Relaxed structures: Sr2Ag4Zn3In

In Sr2Ag4Zn3In, one Zn atom in 9 (8-fold site) was replaced by Cu or Hg. All runs used one cell of 30 atoms, in which the atoms and the lattice relaxed.

Sr2Ag4Zn3In (C222), relaxed in r2SCAN:
{"group": "C222", "cell": {"a": 6.321, "b": 6.37, "c": 11.202}, "sites": [["Ag", "2a", 0, 0, 0], ["Ag", "2b", 0, 0.5, 0], ["Ag", "4k", 0.25, 0.25, 0.3541], ["In", "2d", 0, 0, 0.5], ["Sr", "4k", 0.25, 0.25, 0.7574], ["Zn", "2c", 0, 0.5, 0.5], ["Zn", "4k", 0.25, 0.25, 0.1227]]}

Sr2Ag4Zn3In (C222), relaxed in PBEsol:
{"group": "C222", "cell": {"a": 6.227, "b": 6.27, "c": 11.197}, "sites": [["Ag", "2a", 0, 0, 0], ["Ag", "2b", 0, 0.5, 0], ["Ag", "4k", 0.25, 0.25, 0.3535], ["In", "2d", 0, 0, 0.5], ["Sr", "4k", 0.25, 0.25, 0.7578], ["Zn", "2c", 0, 0.5, 0.5], ["Zn", "4k", 0.25, 0.25, 0.1244]]}

Cu substituting for Zn (8-fold site) in Sr2Ag4Zn3In (C222), 1 in 9, relaxed in r2SCAN:
{"group": "C222", "cell": {"a": 6.305, "b": 19.019, "c": 11.217}, "sites": [["Ag", "2a", 0, 0, 0], ["Ag", "2b", 0, 0.5, 0], ["Ag", "4g", 0, 0.1733, 0], ["Ag", "4g", 0, 0.3266, 0], ["Ag", "4k", 0.25, 0.25, 0.374], ["Ag", "8l", 0.2466, 0.0791, 0.6546], ["Cu", "2c", 0, 0.5, 0.5], ["In", "2d", 0, 0, 0.5], ["In", "4h", 0, 0.3471, 0.5], ["Sr", "4k", 0.25, 0.25, 0.7437], ["Sr", "8l", 0.2491, 0.4168, 0.2377], ["Zn", "4h", 0, 0.1587, 0.5], ["Zn", "4k", 0.25, 0.25, 0.1393], ["Zn", "8l", 0.25, 0.4132, 0.8843]]}

Cu substituting for Zn (8-fold site) in Sr2Ag4Zn3In (C222), 1 in 9, relaxed in PBEsol:
{"group": "C222", "cell": {"a": 6.215, "b": 18.76, "c": 11.186}, "sites": [["Ag", "2a", 0, 0, 0], ["Ag", "2b", 0, 0.5, 0], ["Ag", "4g", 0, 0.173, 0], ["Ag", "4g", 0, 0.3269, 0], ["Ag", "4k", 0.25, 0.25, 0.3722], ["Ag", "8l", 0.2467, 0.0791, 0.6544], ["Cu", "2c", 0, 0.5, 0.5], ["In", "2d", 0, 0, 0.5], ["In", "4h", 0, 0.3464, 0.5], ["Sr", "4k", 0.25, 0.25, 0.7448], ["Sr", "8l", 0.2489, 0.4168, 0.2377], ["Zn", "4h", 0, 0.1595, 0.5], ["Zn", "4k", 0.25, 0.25, 0.1399], ["Zn", "8l", 0.2499, 0.0867, 0.8824]]}

Hg substituting for Zn (8-fold site) in Sr2Ag4Zn3In (C222), 1 in 9, relaxed in r2SCAN:
{"group": "C222", "cell": {"a": 6.392, "b": 19.105, "c": 11.2}, "sites": [["Ag", "2a", 0, 0, 0], ["Ag", "2b", 0, 0.5, 0], ["Ag", "4g", 0, 0.1633, 0], ["Ag", "4g", 0, 0.3368, 0], ["Ag", "4k", 0.25, 0.25, 0.3455], ["Ag", "8l", 0.236, 0.09, 0.6461], ["Hg", "2c", 0, 0.5, 0.5], ["In", "2d", 0, 0, 0.5], ["In", "4h", 0, 0.3277, 0.5], ["Sr", "4k", 0.25, 0.25, 0.7647], ["Sr", "8l", 0.2465, 0.4166, 0.244], ["Zn", "4h", 0, 0.1709, 0.5], ["Zn", "4k", 0.25, 0.25, 0.1141], ["Zn", "8l", 0.2494, 0.0816, 0.8761]]}

Hg substituting for Zn (8-fold site) in Sr2Ag4Zn3In (C222), 1 in 9, relaxed in PBEsol:
{"group": "C222", "cell": {"a": 6.301, "b": 18.808, "c": 11.185}, "sites": [["Ag", "2a", 0, 0, 0], ["Ag", "2b", 0, 0.5, 0], ["Ag", "4g", 0, 0.1643, 0], ["Ag", "4g", 0, 0.3359, 0], ["Ag", "4k", 0.25, 0.25, 0.3473], ["Ag", "8l", 0.2359, 0.0893, 0.6475], ["Hg", "2c", 0, 0.5, 0.5], ["In", "2d", 0, 0, 0.5], ["In", "4h", 0, 0.3294, 0.5], ["Sr", "4k", 0.25, 0.25, 0.764], ["Sr", "8l", 0.2461, 0.4168, 0.243], ["Zn", "4h", 0, 0.1703, 0.5], ["Zn", "4k", 0.25, 0.25, 0.1178], ["Zn", "8l", 0.2491, 0.0821, 0.8755]]}
